Orthorhombic AlCoSe3 from first principles

This crystal was derived from FeCoSe3 (Cmc21) by replacing Fe by Al.

How was it computed?
Structure relaxed by r2SCAN in the program VASP. Also run on that structure: mBEEF (VASP). Relaxed separately: PBEsol (VASP) and the machine-learned potential PET-OMat-S.

Computing times, on virtual CPUs of a shared Intel Xeon server
Method | k-points | One run
r2SCAN (VASP) | 9×6×9 | not given
PBEsol (VASP) | 9×6×9 | not given
mBEEF (VASP) | 9×6×9 | not given
PET-OMat-S | n/a | under 1 s on 1 CPU
PBEsol+DMFT (w2dynamics) | 10×6×10 | 18 min on 8 CPUs
One run is the wall time to compute the 10-atom cell from scratch, at fixed geometry with those k-points, plus any analysis of its bands, orbitals and charges, which differs between methods. DMFT's k-points and times are for primitive cells, which can have fewer atoms, and one run covers its bands and all the iterations of its loop.

The properties listed below are for a state with no moment on Co. mBEEF is a meta-GGA that was fitted to molecules, solids and adsorption together. The density of states is a broadened average over interpolated bands, and can be 20% or more from the value at the Fermi level itself.

What does the calculation predict?
Formation energy (eV/atom): r2SCAN gives −0.545, PBEsol gives −0.517, PET-OMat-S gives −0.467
Volume per atom (Å³): r2SCAN gives 18.76, PBEsol gives 18.00, PET-OMat-S gives 18.89
Bulk modulus (GPa): PET-OMat-S gives 65
Density of states at E_F (states/eV per atom): r2SCAN gives 0.19, PBEsol gives 0.41, mBEEF gives 0.09

It has no band gap in r2SCAN, and the states at the Fermi level are mainly Co d and Se p. Dynamical mean-field theory (PBEsol+DMFT in w2dynamics; U = 7.3 eV and J = 0.88 eV on Co d; a static U of 3 eV on Se p) describes the paramagnet at 600 K. Such results depend on U and J, and some true Mott insulators stay metals. The paramagnet is a Fermi liquid. It has a mass enhancement of 1.3 and no large unscreened d moment.

What is known of its stability?
At 0 K, PET-OMat-S finds no imaginary vibration in a supercell of 80 atoms.

Where are the atoms?
data_AlCoSe3
_symmetry_space_group_name_H-M 'Cmc21'
_symmetry_Int_Tables_number 36
_cell_length_a 3.625
_cell_length_b 18.964
_cell_length_c 5.46
_cell_angle_alpha 90
_cell_angle_beta 90
_cell_angle_gamma 90
loop_
_atom_site_label
_atom_site_fract_x
_atom_site_fract_y
_atom_site_fract_z
Al1 0 0.3221 0.0338
Co1 0 0.0013 0.9988
Se1 0 0.1034 0.7385
Se2 0 0.2098 0.2554
Se3 0 0.5502 0.2549